Ca2ZnSi (Fm-3m)

This crystal was derived from Ca2HgSn (Fm-3m) by replacing Hg by Zn, then replacing Sn by Si.

GPAW relaxed the cell in PBEsol, with GPAW's PBE PAW data sets, plane waves to 550 eV, Gaussian smearing of 0.1 eV. A copy was also relaxed with the hybrid HSE06 (VASP), the machine-learned potential PET-OMat-S and mBEEF (VASP).

Computing times, on virtual CPUs of a shared AMD EPYC server
Method | k-points | One run
PBEsol (GPAW) | 9×9×9 | 66 s on 2 CPUs
mBEEF (VASP) | 9×9×9 | not given
r2SCAN (GPAW) | 9×9×9 | 2.9 min on 2 CPUs
HSE06 (VASP) | 8×8×8 | not given
RPA@r2SCAN (VASP) | n/a | not given
PET-OMat-S | n/a | under 1 s on 1 CPU
One run is the wall time to compute the 4-atom cell from scratch, at fixed geometry with those k-points, plus any analysis of its bands, orbitals and charges, which differs between methods. HSE06 (VASP) takes its exact exchange from every second k-point along each axis. The RPA's time for a cell covers about twenty starts of its program, on the primitive cell and several k-meshes, which count as one run.

The Fermi velocity is from interpolated bands, which at times puts it 10 to 20% too low. HSE06 tends to make a metal's bands too wide and its moments too large, so a GGA is often nearer to measurement. mBEEF is a meta-GGA that was fitted to molecules, solids and adsorption together. The density of states is a broadened average over interpolated bands, and can be 20% or more from the value at the Fermi level itself.

data_Ca2ZnSi
_symmetry_space_group_name_H-M 'Fm-3m'
_symmetry_Int_Tables_number 225
_cell_length_a 7.134
_cell_length_b 7.134
_cell_length_c 7.134
_cell_angle_alpha 90
_cell_angle_beta 90
_cell_angle_gamma 90
loop_
_atom_site_label
_atom_site_fract_x
_atom_site_fract_y
_atom_site_fract_z
Ca1 0.25 0.25 0.25
Si1 0 0 0.5
Zn1 0 0 0

At 0 K, PBEsol finds no imaginary vibration at the zone centre. The RPA's numerical error is about 5 meV per atom in a crystal with a clear gap and 15 in one without, or at times three times that, so it doesn't resolve smaller differences. In RPA@r2SCAN (VASP), at the PBEsol geometry and so with some strain energy, this crystal's formation energy from the elements is −0.305 eV/atom.

Property | PBEsol | HSE06 | PET-OMat-S | mBEEF
Formation energy (eV/atom) | −0.352 | −0.310 | −0.344 | n/a
Volume per atom (Å³) | 22.70 | 23.92 | 23.89 | 24.24
Bulk modulus (GPa) | 45 | n/a | 39 | n/a
Density of states at E_F (states/eV per atom) | 0.29 | 0.15 | n/a | 0.19
Shear modulus (GPa) | 34 | n/a | 30 | n/a
Debye temperature from elasticity (K) | 379 | n/a | 359 | n/a
Highest phonon at Γ (cm⁻¹) | 219 | n/a | 197 | n/a
Mean Fermi velocity (10⁵ m/s) | 4.3 | 4.4 | n/a | 4.0

It has no band gap in PBEsol, and the states at the Fermi level are mainly Zn p and Ca d. It has none in HSE06 either.